Crystal record: HfZrTi2Fe4Ir4Ga4 (I-42m)

This crystal was modelled from HfTiFe2Ir2Ga2 (P-4m2) by replacing 50% of the Hf by Zr in an ordered pattern.

We optimised the atoms and lattice with plane-wave HSE06 in VASP, keeping the symmetry. We then ran TPSS (VASP) on the result. For comparison we relaxed it with r2SCAN (VASP) and the machine-learned potential PET-OMat-S.

Computing times, on virtual CPUs of a shared Intel Xeon server
Method | k-points | One run
HSE06 (VASP) | 2×2×2 | 9.4 min on 16 CPUs
r2SCAN (VASP) | 5×5×5 | 3.5 min on 6 CPUs
TPSS (VASP) | 5×5×5 | 4.8 min on 4 CPUs
PET-OMat-S | n/a | under 1 s on 1 CPU
One run is the wall time to compute the 16-atom cell from scratch, at fixed geometry with those k-points, plus any analysis of its bands, orbitals and charges, which differs between methods. Semilocal runs correct the energies, forces and stresses of HSE06 (VASP) for a coarse k-mesh, and a single run's time leaves them out.

The properties listed below are for a state with no moment on Fe. Spin-orbit coupling is left out of the properties listed below, though the crystal holds Ir. The HSE06 k-mesh is coarse, which can put its gap about 0.1 eV off. The density of states is a broadened average over interpolated bands, and can be 20% or more from the value at the Fermi level itself.

The crystal is tetragonal (I-42m). Its primitive cell in POSCAR format:
HfZrTi2Fe4Ir4Ga4
1.0
-4.2794 4.2794 0
-4.2794 -4.2794 0
4.2794 0 6.0738
Ti Fe Ga Zr Hf Ir
2 4 4 1 1 4
Direct
0.25 0.75 0.5
0.75 0.25 0.5
0.3808 0.8792 0.26
0.8792 0.3808 0.26
0.1208 0.1208 0.74
0.6192 0.6192 0.74
0 0.5 0
0.5 0 0
0.2497 0.2497 0.4994
0.7503 0.7503 0.5006
0 0 0
0.5 0.5 0
0.6191 0.121 0.7401
0.121 0.6191 0.7401
0.879 0.879 0.2599
0.3809 0.3809 0.2599

Property | Method and value
Band gap (eV) | HSE06 gives 1.28, r2SCAN gives 0.19, TPSS gives 0.00
Formation energy (eV/atom) | HSE06 gives −0.588, r2SCAN gives −0.576, PET-OMat-S gives −0.579
Volume per atom (Å³) | HSE06 gives 13.90, r2SCAN gives 13.94, PET-OMat-S gives 14.24
Bulk modulus (GPa) | PET-OMat-S gives 195
Density of states within 0.4 eV of E_F (states/eV per atom) | TPSS gives 0.32

In HSE06 the conduction edge is mainly Fe d and Ir d.

At 0 K, PET-OMat-S finds no imaginary vibration in a supercell of 64 atoms.